Computed properties of Zr4GeP7 (Pm)

Zr4GeP7 was derived from Zr4GeSb7 (Pm) by replacing Sb by P.

VASP relaxed the cell in r2SCAN, with PBE PAW potentials (P, Ge_d, Zr_sv), a 500 eV cutoff, Gaussian smearing of 0.1 eV. A copy was also relaxed with PBEsol (VASP) and the machine-learned potential PET-MAD-S 1.6.

Computing times, on virtual CPUs of a shared Intel Xeon server
Method | k-points | One run
r2SCAN (VASP) | 5×8×4 | 3.8 min on 6 CPUs
PBEsol (VASP) | 5×8×4 | 2.2 min on 4 CPUs
PET-MAD-S 1.6 | n/a | under 1 s on 1 CPU
One run is the wall time to compute the 12-atom cell from scratch, at fixed geometry with those k-points, plus any analysis of its bands, orbitals and charges, which differs between methods.

The formation energy's elemental references include orthorhombic P. The density of states is a broadened average over interpolated bands, and can be 20% or more from the value at the Fermi level itself.

Monoclinic, Pm (No. 6), with a = 6.509 Å, b = 3.531 Å, c = 8.902 Å, β = 90.3°
Ge 1a (0.622, 0, 0.457)
Zr 1a (0.219, 0, 0.339), 1a (0.718, 0, 0.155), 1b (0.781, 1/2, 0.670), 1b (0.280, 1/2, 0.837)
P 1a (0.596, 0, 0.855), 1a (0.097, 0, 0.647), 1b (0.399, 1/2, 0.146), 1b (0.893, 1/2, 0.353), 1a (0.112, 0, 0.040), 1b (0.389, 1/2, 0.540), 1b (0.893, 1/2, 0.961)

Property | Method and value
Formation energy (eV/atom) | r2SCAN gives −1.033, PBEsol gives −1.045, PET-MAD-S 1.6 gives −1.031
Volume per atom (Å³) | r2SCAN gives 17.05, PBEsol gives 16.48, PET-MAD-S 1.6 gives 17.10
Bulk modulus (GPa) | PET-MAD-S 1.6 gives 122
Density of states within 0.4 eV of E_F (states/eV per atom) | r2SCAN gives 0.17, PBEsol gives 0.19

It has no band gap in r2SCAN, and the states at the Fermi level are mainly Zr d and P p.

At 0 K, PET-MAD-S 1.6 finds no imaginary vibration in a supercell of 48 atoms.